Relaxed structures: Sr4GeTeI2

One point defect at a time was put into Sr4GeTeI2: I-on-Te antisite; I vacancy (site 1 of 2); I interstitial. The perfect cell has 32 atoms. Its lattice was held, and the atoms relaxed.

Sr4GeTeI2 (P2/m), relaxed in PBEsol:
{"group": "P2/m", "cell": {"a": 8.178, "b": 4.673, "c": 8.213, "beta": 109.25}, "sites": [["Ge", "1a", 0, 0, 0], ["I", "1f", 0, 0.5, 0.5], ["I", "1g", 0.5, 0, 0.5], ["Sr", "2m", 0.2392, 0, 0.7896], ["Sr", "2n", 0.2174, 0.5, 0.2065], ["Te", "1e", 0.5, 0.5, 0]]}

Sr4GeTeI2 (P2/m), relaxed in r2SCAN+rVV10:
{"group": "P2/m", "cell": {"a": 8.245, "b": 4.715, "c": 8.274, "beta": 109.28}, "sites": [["Ge", "1a", 0, 0, 0], ["I", "1f", 0, 0.5, 0.5], ["I", "1g", 0.5, 0, 0.5], ["Sr", "2m", 0.2387, 0, 0.7905], ["Sr", "2n", 0.2165, 0.5, 0.2056], ["Te", "1e", 0.5, 0.5, 0]]}

A neutral I-on-Te antisite in Sr4GeTeI2 (P2/m), 32-atom cell, relaxed in r2SCAN:
{"group": "C2/m", "cell": {"a": 16.607, "b": 18.974, "c": 9.652, "beta": 125.05}, "sites": [["Ge", "8j", 0.2487, 0.1248, 0.9979], ["I", "2a", 0, 0, 0], ["I", "2c", 0, 0, 0.5], ["I", "2d", 0, 0.5, 0.5], ["I", "4h", 0, 0.2532, 0.5], ["I", "8j", 0.2456, 0.1236, 0.4934], ["Sr", "4i", 0.2449, 0.5, 0.2062], ["Sr", "4i", 0.2498, 0.5, 0.7945], ["Sr", "8j", 0.0268, 0.1283, 0.782], ["Sr", "8j", 0.0272, 0.3745, 0.7946], ["Sr", "8j", 0.2435, 0.2492, 0.2034], ["Te", "2b", 0, 0.5, 0], ["Te", "4g", 0, 0.2484, 0]]}

A neutral I-on-Te antisite in Sr4GeTeI2 (P2/m), 32-atom cell, relaxed in PBEsol:
{"group": "C2/m", "cell": {"a": 16.356, "b": 18.694, "c": 9.49, "beta": 125.2}, "sites": [["Ge", "8j", 0.2487, 0.1248, 0.9982], ["I", "2a", 0, 0, 0], ["I", "2c", 0, 0, 0.5], ["I", "2d", 0, 0.5, 0.5], ["I", "4h", 0, 0.2531, 0.5], ["I", "8j", 0.2463, 0.1237, 0.4942], ["Sr", "4i", 0.2452, 0.5, 0.2085], ["Sr", "4i", 0.2498, 0.5, 0.7919], ["Sr", "8j", 0.0248, 0.128, 0.7795], ["Sr", "8j", 0.0251, 0.3745, 0.7912], ["Sr", "8j", 0.244, 0.2494, 0.2062], ["Te", "2b", 0, 0.5, 0], ["Te", "4g", 0, 0.2484, 0]]}

A neutral I-on-Te antisite in Sr4GeTeI2 (P2/m), 32-atom cell, relaxed in r2SCAN+rVV10:
{"group": "C2/m", "cell": {"a": 16.489, "b": 18.862, "c": 9.56, "beta": 125.22}, "sites": [["Ge", "8j", 0.2486, 0.1247, 0.9982], ["I", "2a", 0, 0, 0], ["I", "2c", 0, 0, 0.5], ["I", "2d", 0, 0.5, 0.5], ["I", "4h", 0, 0.2532, 0.5], ["I", "8j", 0.2464, 0.1236, 0.4945], ["Sr", "4i", 0.2452, 0.5, 0.2077], ["Sr", "4i", 0.2498, 0.5, 0.7924], ["Sr", "8j", 0.0253, 0.1281, 0.78], ["Sr", "8j", 0.0257, 0.3745, 0.7918], ["Sr", "8j", 0.244, 0.2494, 0.2055], ["Te", "2b", 0, 0.5, 0], ["Te", "4g", 0, 0.2484, 0]]}

A neutral I vacancy (site 1 of 2) in Sr4GeTeI2 (P2/m), 32-atom cell, spin-polarized, relaxed in r2SCAN:
{"group": "C2/m", "cell": {"a": 16.607, "b": 18.974, "c": 9.652, "beta": 125.05}, "sites": [["Ge", "8j", 0.2475, 0.3751, 0.9928], ["I", "2c", 0, 0, 0.5], ["I", "4h", 0, 0.2468, 0.5], ["I", "8j", 0.247, 0.1254, 0.5006], ["Sr", "4i", 0.243, 0.5, 0.1987], ["Sr", "4i", 0.2482, 0, 0.2134], ["Sr", "8j", 0.0241, 0.3765, 0.7846], ["Sr", "8j", 0.029, 0.1249, 0.797], ["Sr", "8j", 0.2436, 0.2516, 0.2036], ["Te", "2a", 0, 0, 0], ["Te", "2b", 0, 0.5, 0], ["Te", "4g", 0, 0.2517, 0]]}

A neutral I vacancy (site 1 of 2) in Sr4GeTeI2 (P2/m), 32-atom cell, spin-polarized, relaxed in PBEsol:
{"group": "C2/m", "cell": {"a": 16.356, "b": 18.694, "c": 9.49, "beta": 125.2}, "sites": [["Ge", "8j", 0.2474, 0.3752, 0.9926], ["I", "2c", 0, 0, 0.5], ["I", "4h", 0, 0.2468, 0.5], ["I", "8j", 0.2461, 0.1256, 0.4997], ["Sr", "4i", 0.2436, 0.5, 0.2021], ["Sr", "4i", 0.2494, 0, 0.2172], ["Sr", "8j", 0.022, 0.3771, 0.78], ["Sr", "8j", 0.0269, 0.1251, 0.7941], ["Sr", "8j", 0.2439, 0.2517, 0.2064], ["Te", "2a", 0, 0, 0], ["Te", "2b", 0, 0.5, 0], ["Te", "4g", 0, 0.2525, 0]]}

A neutral I vacancy (site 1 of 2) in Sr4GeTeI2 (P2/m), 32-atom cell, spin-polarized, relaxed in r2SCAN+rVV10:
{"group": "C2/m", "cell": {"a": 16.489, "b": 18.862, "c": 9.56, "beta": 125.22}, "sites": [["Ge", "8j", 0.2471, 0.3751, 0.9919], ["I", "2c", 0, 0, 0.5], ["I", "4h", 0, 0.2464, 0.5], ["I", "8j", 0.2461, 0.1256, 0.5], ["Sr", "4i", 0.2434, 0.5, 0.2003], ["Sr", "4i", 0.2491, 0, 0.2165], ["Sr", "8j", 0.0223, 0.3769, 0.7807], ["Sr", "8j", 0.0279, 0.125, 0.7952], ["Sr", "8j", 0.244, 0.2517, 0.2053], ["Te", "2a", 0, 0, 0], ["Te", "2b", 0, 0.5, 0], ["Te", "4g", 0, 0.2521, 0]]}

A neutral I interstitial in Sr4GeTeI2 (P2/m), 32-atom cell, relaxed in r2SCAN:
33
Lattice="5.5433 0 7.9014 -8.3036 9.4871 0.0002 -8.3036 -9.4871 0.0002" pbc="T T T"
Ge -8.33 -9.396 0.004
Ge -8.309 -4.661 0.035
Ge -8.309 -0.082 0.035
Ge -8.33 4.652 0.004
Te -12.528 -2.372 0.058
Te -4.206 -2.372 0.413
Sr -7.166 7.115 1.474
Sr -7.001 -7.036 1.619
Sr -10.898 -4.797 1.634
Sr -10.898 0.053 1.634
Sr -7.001 2.292 1.619
Sr -2.575 0.095 1.698
Sr -10.879 4.648 1.699
Sr -7.126 -2.372 1.808
I -5.031 -8.709 3.698
I -5.031 3.966 3.698
I -1.968 -2.372 3.899
I -9.835 -2.372 3.988
I -1.212 2.261 3.999
I -9.516 2.482 3.999
I -5.74 -4.638 4.076
I -5.74 -0.105 4.076
I -6.686 7.115 4.587
Sr -8.52 0.026 6.231
Sr -0.216 4.718 6.231
Sr -3.962 -7.003 6.257
Sr -0.181 -4.574 6.298
Sr -4.152 -2.372 6.304
Sr -0.181 -0.17 6.298
Sr -3.962 2.259 6.257
Sr -4.048 7.115 6.414
Te 1.398 2.319 7.769
Te -6.905 2.425 7.769

A neutral I interstitial in Sr4GeTeI2 (P2/m), 32-atom cell, relaxed in PBEsol:
33
Lattice="5.4651 0 7.7581 -8.178 9.3469 -0.0058 -8.178 -9.3469 -0.0058" pbc="T T T"
Ge -8.214 -9.239 0.003
Ge -8.175 -4.577 0.025
Te -12.341 -2.337 0.048
Ge -8.175 -0.096 0.025
Ge -8.214 4.565 0.003
Te -4.136 -2.337 0.398
Sr -7.074 7.01 1.446
Sr -6.89 -6.92 1.597
Sr -10.735 -4.724 1.614
Sr -10.735 0.051 1.614
Sr -6.89 2.247 1.597
Sr -2.561 0.106 1.691
Sr -10.739 4.568 1.685
Sr -7.003 -2.337 1.789
I -4.978 -8.599 3.638
I -4.978 3.926 3.638
I -1.904 -2.337 3.818
I -9.68 -2.337 3.908
I -1.202 2.252 3.923
I -9.38 2.421 3.917
I -5.622 -4.582 3.985
I -5.622 -0.091 3.985
I -6.574 7.01 4.506
Sr -3.9 -6.883 6.122
Sr -8.382 0.018 6.093
Sr -3.9 2.209 6.122
Sr -0.204 4.656 6.098
Sr -0.157 -4.516 6.155
Sr -4.09 -2.337 6.16
Sr -0.157 -0.157 6.155
Sr -3.978 7.01 6.289
Te 1.38 2.299 7.624
Te -6.798 2.375 7.619

A neutral I interstitial in Sr4GeTeI2 (P2/m), 32-atom cell, relaxed in r2SCAN+rVV10:
33
Lattice="5.5087 0 7.8135 -8.2447 9.431 -0.0048 -8.2447 -9.431 -0.0048" pbc="T T T"
Ge -8.279 -9.329 0.003
Ge -8.245 -4.623 0.027
Ge -8.245 -0.092 0.027
Ge -8.279 4.613 0.003
Te -12.443 -2.358 0.058
Te -4.173 -2.358 0.408
Sr -7.135 7.073 1.454
Sr -6.95 -6.986 1.603
Sr -10.821 -4.768 1.626
Sr -10.821 0.053 1.626
Sr -6.95 2.27 1.603
Sr -2.577 0.105 1.699
Sr -10.822 4.611 1.694
Sr -7.067 -2.358 1.796
I -5.018 -8.665 3.666
I -5.018 3.95 3.666
I -9.763 -2.358 3.938
I -1.926 -2.358 3.852
I -9.452 2.449 3.946
I -5.668 -4.618 4.013
I -5.668 -0.098 4.013
I -1.208 2.267 3.951
I -6.619 7.073 4.526
Sr -8.454 0.019 6.143
Sr -0.21 4.696 6.148
Sr -3.928 -6.949 6.173
Sr -0.162 -4.551 6.2
Sr -4.124 -2.358 6.216
Sr -0.162 -0.165 6.2
Sr -3.928 2.233 6.173
Sr -4.015 7.073 6.336
Te 1.392 2.313 7.675
Te -6.853 2.402 7.671
